Monoclinic ZrNbTi2O8 from first principles

This crystal was derived from HfNbTi2O8 (C2/m; itself made from TiO2 by substitution) by replacing Hf by Zr.

PBEsol: plane-wave DFT (VASP), gave the structure
CHGNet 0.3.0: machine-learned potential, relaxed for itself

Computing times, on virtual CPUs of a shared server
Method | k-points | One run
PBEsol (VASP) | 6×6×7 | 4.1 min on 8 CPUs
CHGNet 0.3.0 | n/a | under 1 s on 1 CPU
One run is the wall time to compute the 12-atom cell from scratch, at fixed geometry with those k-points, plus any analysis of its bands, orbitals and charges, which differs between methods.

PBEsol often misses the gap of magnetic compounds like this one. The spins were started parallel, and another order may lie lower.

data_ZrNbTi2O8
_symmetry_space_group_name_H-M 'C2/m'
_symmetry_Int_Tables_number 12
_cell_length_a 9.414
_cell_length_b 6.123
_cell_length_c 4.7
_cell_angle_alpha 90
_cell_angle_beta 90.19
_cell_angle_gamma 90
loop_
_atom_site_label
_atom_site_fract_x
_atom_site_fract_y
_atom_site_fract_z
O1 0.6554 0 0.2989
O2 0.3998 0.2382 0.2036
O3 0.1544 0 0.3185
Ti1 0.25 0.25 0.5
Nb1 0 0.5 0
Zr1 0 0 0

Property | Method and value
Formation energy (eV/atom) | PBEsol gives −3.095
Spin moment per atom (μB) | PBEsol gives 0.04
Volume per atom (Å³) | PBEsol gives 11.29, CHGNet 0.3.0 gives 11.78
Bulk modulus (GPa) | CHGNet 0.3.0 gives 169

It has no band gap in PBEsol, and the states at the Fermi level are mainly Ti d and Nb d.

At 0 K, CHGNet 0.3.0 finds it unstable, with imaginary vibration at the zone centre (down to 84i cm⁻¹).